Crystal record: Na2MnSi2O6 (Fdd2)

The starting structure is that of Na2ZnSi2O6 (Fdd2), with Zn replaced by Mn.

Method
VASP relaxed the atoms and the lattice in PBE+U, with PBE PAW potentials (O, Na_pv, Si, Mn_pv), a 520 eV cutoff, Gaussian smearing of 0.05 eV, U = 3.9 eV on Mn d and 4×4×4 k-points along the computed cell's own vectors. r2SCAN was run once at that geometry, with no U, from the same starting spins. The spins are collinear and spin–orbit coupling is left out, so no moment has an orbital part. An atom's moment is the part within a sphere round it, so the atoms' moments needn't add up to the cell's. In a test, such moments on V to Ni lay typically 0.2 to 0.4 μB from measured ordered moments. In a test, a search of spin orders like the one below ended with antiparallel spins for three in four known antiferromagnets, and with parallel ones for seven in eight ferromagnets.

Computing times, on virtual CPUs of a shared Intel Xeon server
Method | k-points | Work | Runs | Total CPU time
PBE+U (VASP) | 4×4×4 | 1 cell of 22 atoms, relaxed | 3 | 41 min
r2SCAN (VASP) | 4×4×4 | 1 cell of 22 atoms, fixed geometry | 1 | 32 min
A total includes any relaxation, mostly from another method's geometry, and further runs for band edges, spin states, other properties or references, whose cells and meshes can differ.

The PBE+U formation energy is against the pure elements, each relaxed by the same method but with no U on Mn. It includes the fitted corrections of Wang et al. (2021) that the Materials Project uses: −0.687 eV for each O and −1.668 eV for each Mn. In a test on known compounds, such values lay typically 0.05 eV per atom from measured enthalpies, and over 0.18 in one case of ten. It doesn't show whether the crystal is stable against other compounds.

Structure
The crystal is orthorhombic, Fdd2 (No. 43), with a = 7.234 Å, b = 22.017 Å, c = 7.655 Å. These and the sites are of the conventional cell, and the computed one has 22 atoms.

Element | Site | Position | Spin moment in PBE+U (μB) | Spin moment in r2SCAN (μB)
O | 16b | 0.0309, 0.2308, 0.1598 | 0.03 | 0.05
O | 16b | 0.1408, 0.1255, 0.3009 | 0.00 | 0.00
O | 16b | 0.0439, 0.0813, 0.6198 | 0.02 | 0.04
Na | 16b | 0.2303, 0.0782, 0.0210 | 0.00 | 0.00
Si | 16b | 0.2081, 0.0846, 0.4758 | 0.01 | 0.01
Mn | 8a | 0, 0, 0.7494 | 4.58 | 4.48

Results
Property | Method and value
Net spin moment of the 22-atom cell | PBE+U gives 10.00 μB, r2SCAN gives 10.00 μB
Formation energy | PBE+U gives −2.750 eV/atom
Volume | PBE+U gives 13.85 Å³ per atom

In PBE+U the state given has parallel spins, and a gap at the computed k-points. Its spins started with sizes of 5 μB on Mn. The crystal was first relaxed from a start with parallel spins, and one other pattern of signs was then tried at that geometry. The first state is the one given. The other had antiparallel spins that cancel, and lay within 1 meV per atom of Mn of it, above or below. So small a difference leaves the true order open. The relaxation kept the symmetry of the atoms and their starting spins. Any distortions of under 0.02 Å were then averaged out.